Relaxed structures from a DFT study of Sb on Ba's site in BaTiO3 (P4mm)

They can include metastable forms and reference structures, such as a clean host or a free molecule. Learned potentials proposed many of the starting structures, and made any amorphous part.

A periodic cell (Ba11O36SbTi12, charge +2, net moment 1 μB), relaxed in HSE06:
60
Lattice="-3.972 -7.944 -4.1134 3.972 -7.944 4.1134 -7.944 3.972 4.1134" pbc="T T T"
Ti -5.863 -6.063 -2.223
O -1.952 -11.943 -2.007
O -3.939 -9.95 -1.986
O -5.972 -7.911 -1.985
O -1.946 -7.94 -1.996
O -7.969 -5.929 -2.005
O -3.953 -5.924 -2.002
O -1.953 -3.94 -2.019
Ba -3.976 -7.943 -0.079
Ba -7.944 -3.991 -0.041
Ba -4 -3.996 -0.031
Ba -0.039 -3.973 -0.041
O -1.997 -13.89 0.125
O -1.992 -9.924 0.145
O -9.922 -5.976 0.123
O -5.959 -5.969 0.143
O -1.992 -5.97 0.124
O -5.962 -1.976 0.136
O -1.995 -1.997 0.101
O -5.973 -9.945 0.202
Ti -1.991 -9.989 1.928
Ti -2.067 -6.019 1.915
Ti -10.039 -5.888 1.889
Ti -6.044 -5.928 1.927
Ti 1.866 -5.845 1.949
Ti -9.974 -2.073 1.891
Ti -6.012 -2.021 1.921
Ti -2.006 -2.006 1.873
Ti -5.856 -9.818 1.974
O -1.966 -11.861 2.104
O -3.992 -9.955 2.119
O 0.028 -9.893 2.097
O -5.982 -7.973 2.128
O -1.988 -7.922 2.12
O -7.899 -5.954 2.108
O -3.944 -5.963 2.103
O 0.042 -5.987 2.106
O -5.944 -3.967 2.093
O -1.965 -3.942 2.092
O -7.914 -1.991 2.104
O -3.941 -1.966 2.09
O -5.982 0.027 2.115
O -6.132 -11.921 2.293
O -7.933 -10.11 2.291
O 2.167 -7.941 2.277
Ba -3.959 -3.96 3.932
Ba -7.975 -7.959 4.063
Ba 0.016 -7.964 4.07
Ba -3.955 -7.93 4.079
Ba -7.96 -3.974 4.067
Ba -0.018 -3.973 4.062
Ba -3.967 -0.015 4.067
O -5.93 -9.917 4.244
O -5.93 -5.934 4.273
O -1.998 -5.932 4.293
O -5.928 -2.009 4.274
Ti -6.062 -6.08 6.058
Ti -1.858 -6.067 6.077
O -3.975 -5.787 6.387
Sb -3.979 -3.984 7.271

A periodic cell (Ba11O36SbTi12, charge +1), relaxed in HSE06:
60
Lattice="-3.972 -7.944 -4.1134 3.972 -7.944 4.1134 -7.944 3.972 4.1134" pbc="T T T"
Ti -5.864 -6.045 -2.209
O -1.947 -11.953 -2.001
O -3.945 -9.969 -1.972
O -1.935 -7.951 -1.977
O -5.977 -7.924 -1.971
O -7.968 -5.935 -2.002
O -3.95 -5.923 -1.977
O -1.943 -3.937 -2.013
Ba -3.969 -7.948 -0.072
Ba -7.944 -3.992 -0.049
Ba -3.974 -3.99 -0.023
O -1.999 -13.877 0.14
O -9.895 -5.996 0.139
O -1.981 -5.972 0.143
O -5.953 -1.982 0.137
O -2.002 -2.018 0.128
O -5.957 -9.939 0.18
O -1.98 -9.933 0.153
O -5.955 -5.969 0.154
Ti -1.99 -9.982 1.936
Ti -2.048 -6.006 1.932
Ti -10.002 -5.906 1.9
Ti -6.021 -5.946 1.937
Ti -9.946 -2.065 1.903
Ti -5.971 -2.018 1.925
Ti -1.967 -1.998 1.894
Ti -5.886 -9.86 1.956
O -1.954 -11.874 2.119
O -3.98 -9.959 2.117
O 0.045 -9.897 2.102
O -5.975 -7.979 2.126
O -1.981 -7.935 2.124
O -7.902 -5.961 2.114
O -3.945 -5.972 2.109
O 0.055 -5.994 2.107
O -5.945 -3.975 2.099
O -1.962 -3.962 2.11
O -7.919 -1.997 2.11
O -3.968 -1.972 2.1
O -5.98 0.026 2.112
O -6.092 -11.921 2.24
O -7.916 -10.089 2.239
O 2.162 -7.943 2.239
Ba -3.956 -3.966 3.983
Ba -7.961 -7.975 4.064
Ba 0.036 -7.961 4.07
Ba -3.952 -7.942 4.078
Ba -7.949 -3.977 4.068
Ba 0 -3.986 4.072
Ba -7.969 0.001 4.061
Ba -3.962 -0.015 4.063
O -5.907 -9.909 4.255
O -5.932 -5.949 4.264
O -1.98 -5.948 4.272
O -5.934 -2 4.266
Ti -6.022 -6.051 6.053
Ti -1.885 -6.038 6.062
Ti -6.037 -1.91 6.058
O -3.959 -5.806 6.347
Sb -3.968 -3.987 7.428

A periodic cell (Ba11O36SbTi12, charge +3), relaxed in DD-RSH-CAM:
60
Lattice="-3.972 -7.944 -4.1134 3.972 -7.944 4.1134 -7.944 3.972 4.1134" pbc="T T T"
Ti -5.881 -6.049 -2.172
Ti -2.084 -5.957 -2.16
Ti -2.172 -9.677 -2.052
O -8.017 -5.93 -1.969
O -3.962 -5.891 -1.99
O -1.968 -3.939 -1.988
O -5.961 -7.84 -1.851
O -1.97 -7.882 -1.835
O -3.907 -9.874 -1.687
Ba -0.077 -12.001 -0.066
Ba -8.013 -3.969 -0.07
Ba -3.997 -3.993 0.01
O -1.938 -9.925 0.147
Ba -4.027 -7.874 0.058
O -5.982 -1.972 0.122
O -2.068 -13.914 0.188
O -6.078 -9.957 0.198
O -5.966 -5.924 0.175
O -1.964 -5.928 0.15
O -10.501 -5.473 0.183
O -1.392 -1.526 0.184
Ti -1.984 -10.01 1.934
Ti -2.04 -6.075 1.941
Ti -6.138 -5.866 1.942
Ti -6.059 -1.982 1.898
Ti -5.924 -9.895 1.99
O -7.984 -5.898 1.997
O -1.871 -3.789 2.007
O -3.791 -1.93 1.954
Ti -1.931 -1.931 2.023
O -1.988 -11.836 2.114
O -4.053 -9.981 2.08
O 0.048 -9.92 2.108
O -6.096 -8.065 2.117
O -1.983 -7.933 2.089
O -3.887 -5.951 2.112
O 0.112 -6.043 2.074
O -5.947 -3.962 2.09
O -7.859 -1.965 2.132
O -5.94 0.018 2.105
O -7.94 -10.395 2.616
Ba -3.949 -3.956 3.909
Ba -3.993 -7.968 4.029
Ba 0.099 -8.005 4.045
O -6.036 -6.012 4.117
O -1.896 -5.977 4.122
Ba 0.018 -3.988 4.063
Ba -7.948 -3.912 4.091
Ba -7.949 -0.017 4.097
Ba -3.989 0.011 4.058
O -5.886 -9.937 4.331
O -5.808 -2.04 4.302
Ti -6.079 -6.086 5.883
Ti -1.852 -6.075 5.888
O -3.965 -5.977 6.131
Ti -6.02 -1.927 6.088
O -5.898 -0.085 6.175
O -5.727 -4.145 6.267
O -2.217 -4.116 6.266
Sb -3.979 -4.41 7.318

A periodic cell (Ba11O36SbTi12, charge +2, net moment 1 μB), relaxed in DD-RSH-CAM:
60
Lattice="-3.972 -7.944 -4.1134 3.972 -7.944 4.1134 -7.944 3.972 4.1134" pbc="T T T"
Ti -5.864 -6.061 -2.23
O -1.957 -11.945 -2.009
O -3.939 -9.951 -1.997
O -5.972 -7.912 -1.996
O -1.95 -7.941 -2.006
O -7.97 -5.934 -2.002
O -3.954 -5.928 -2.01
O -1.959 -3.938 -2.021
Ba -3.976 -7.945 -0.084
Ba -7.939 -3.994 -0.041
Ba -4.003 -4 -0.033
O -2.003 -13.884 0.13
O -9.917 -5.983 0.126
O -1.994 -5.974 0.13
O -5.961 -1.976 0.144
O -2.004 -2.005 0.098
O -5.969 -9.942 0.226
O -1.996 -9.921 0.157
O -5.957 -5.972 0.154
Ti -1.993 -9.986 1.929
Ti -2.066 -6.019 1.909
Ti -10.039 -5.888 1.881
Ti -6.041 -5.929 1.927
Ti -9.976 -2.075 1.885
Ti -6.012 -2.021 1.917
Ti -2.003 -2.002 1.859
Ti 1.876 -10.054 1.95
Ti -5.849 -9.812 1.987
Ti 1.862 -5.841 1.953
O -1.966 -11.858 2.102
O -3.99 -9.952 2.125
O 0.027 -9.896 2.097
O -5.98 -7.971 2.132
O -1.987 -7.919 2.119
O -7.895 -5.953 2.105
O -3.94 -5.96 2.104
O 0.042 -5.985 2.105
O -5.944 -3.967 2.091
O -1.965 -3.941 2.087
O -7.911 -1.994 2.101
O -3.938 -1.967 2.087
O -5.981 0.025 2.116
O -6.135 -11.922 2.297
O -7.932 -10.114 2.293
O 2.172 -7.939 2.28
Ba -3.954 -3.956 3.918
Ba -7.979 -7.953 4.062
Ba 0.012 -7.963 4.069
Ba -3.952 -7.925 4.08
Ba -7.961 -3.976 4.059
Ba -0.021 -3.968 4.059
Ba -7.986 -0.007 4.069
Ba -3.961 -0.02 4.064
O -5.927 -9.913 4.247
O -5.931 -5.934 4.289
O -1.997 -5.932 4.312
O -5.929 -2.008 4.289
Ti -1.854 -6.072 6.085
O -3.976 -5.781 6.391
Sb -3.977 -3.983 7.244

A periodic cell (Ba11O36SbTi12, charge +1), relaxed in DD-RSH-CAM:
60
Lattice="-3.972 -7.944 -4.1134 3.972 -7.944 4.1134 -7.944 3.972 4.1134" pbc="T T T"
Ti -5.856 -6.054 -2.212
O -1.942 -11.952 -2.002
O -3.942 -9.966 -1.983
O -1.938 -7.95 -1.986
O -5.974 -7.922 -1.982
O -7.97 -5.934 -2.005
O -3.948 -5.926 -1.987
O -1.943 -3.936 -2.013
Ba -3.968 -7.949 -0.074
Ba -7.949 -3.994 -0.053
Ba -3.977 -3.994 -0.03
O -1.979 -5.97 0.15
O -5.952 -1.984 0.148
O -2.005 -2.018 0.136
O -2.001 -13.877 0.153
O -5.953 -9.938 0.193
O -1.982 -9.93 0.161
O -9.897 -5.997 0.15
O -5.951 -5.973 0.161
Ti -1.989 -9.984 1.936
Ti -2.049 -6.006 1.931
Ti -10.012 -5.901 1.897
Ti -6.025 -5.943 1.937
Ti -9.946 -2.071 1.899
Ti -5.974 -2.021 1.927
Ti -1.97 -1.999 1.889
Ti -5.884 -9.857 1.964
O -1.959 -11.868 2.118
O -3.98 -9.959 2.115
O 0.043 -9.893 2.101
O -5.974 -7.979 2.122
O -1.979 -7.928 2.121
O -7.896 -5.962 2.115
O -3.935 -5.971 2.109
O 0.06 -5.995 2.107
O -5.943 -3.974 2.099
O -1.96 -3.954 2.107
O -7.918 -1.996 2.112
O -3.962 -1.974 2.101
O -5.983 0.024 2.108
O -6.108 -11.924 2.238
O -7.916 -10.1 2.241
Ba -3.955 -3.968 3.979
Ba -7.958 -7.974 4.064
Ba 0.034 -7.962 4.066
Ba -3.956 -7.946 4.078
Ba -7.95 -3.976 4.069
Ba -0.001 -3.983 4.066
Ba -7.965 0.002 4.061
Ba -3.963 -0.014 4.06
O -5.911 -9.911 4.266
O -5.933 -5.949 4.268
O -1.979 -5.95 4.28
O -5.932 -2 4.273
Ti -6.026 -6.055 6.053
Ti -1.883 -6.042 6.065
Ti -6.039 -1.906 6.058
O -3.964 -5.797 6.345
O -5.773 -3.971 6.35
Sb -3.968 -3.986 7.414
